Relaxed structures: MnCoAgGe

In MnCoAgGe, every Co atom was replaced by Fe, Ni or Pt. Each began in the structure of MnCoAgGe, and the atoms and the lattice relaxed within its symmetry.

MnPtAgGe (F-43m), held on the lattice of MnCoAgGe, spin-polarized, relaxed in PBEsol (Quantum ESPRESSO):
{"group": "F-43m", "cell": {"a": 5.998}, "sites": [["Ag", "4c", 0.25, 0.25, 0.25], ["Ge", "4a", 0, 0, 0], ["Mn", "4b", 0, 0, 0.5], ["Pt", "4d", 0.25, 0.25, 0.75]]}
